Relaxed structures: In3AsSb2

One point defect at a time was put into In3AsSb2: Sb-on-As antisite; In vacancy (next to 4 Sb); Sb vacancy (site 2 of 2). The perfect cell has 24 atoms. Its lattice was held, and the atoms relaxed.

A neutral In vacancy (next to 4 Sb) in In3AsSb2 (P3m1), 24-atom cell, relaxed in PBEsol (VASP):
{"group": "P3m1", "cell": {"a": 9.024, "c": 11.056}, "sites": [["As", "1b", "1/3", "2/3", 0.0703], ["As", "3d", 0.3288, 0.1644, 0.0849], ["In", "1b", "1/3", "2/3", 0.3128], ["In", "1c", "2/3", "1/3", 0.0161], ["In", "3d", 0.0146, 0.5073, 0.674], ["In", "3d", 0.1646, 0.3293, 0.9992], ["In", "3d", 0.3136, 0.1568, 0.3266], ["Sb", "1a", 0, 0, 0.4615], ["Sb", "1c", "2/3", "1/3", 0.7561], ["Sb", "3d", 0.1395, 0.279, 0.74], ["Sb", "3d", 0.5005, 0.001, 0.4143]]}

A neutral Sb vacancy (site 2 of 2) in In3AsSb2 (P3m1), 24-atom cell, relaxed in PBEsol (VASP):
{"group": "P3m1", "cell": {"a": 9.024, "c": 11.056}, "sites": [["As", "1b", "1/3", "2/3", 0.0695], ["As", "3d", 0.329, 0.1645, 0.0921], ["In", "1a", 0, 0, 0.5748], ["In", "1b", "1/3", "2/3", 0.3105], ["In", "1c", "2/3", "1/3", 0.0194], ["In", "3d", 0.0125, 0.5062, 0.6826], ["In", "3d", 0.1629, 0.3259, 0.0066], ["In", "3d", 0.334, 0.167, 0.334], ["Sb", "1c", "2/3", "1/3", 0.7587], ["Sb", "3d", 0.0094, 0.5047, 0.4229], ["Sb", "3d", 0.1496, 0.2992, 0.7469]]}
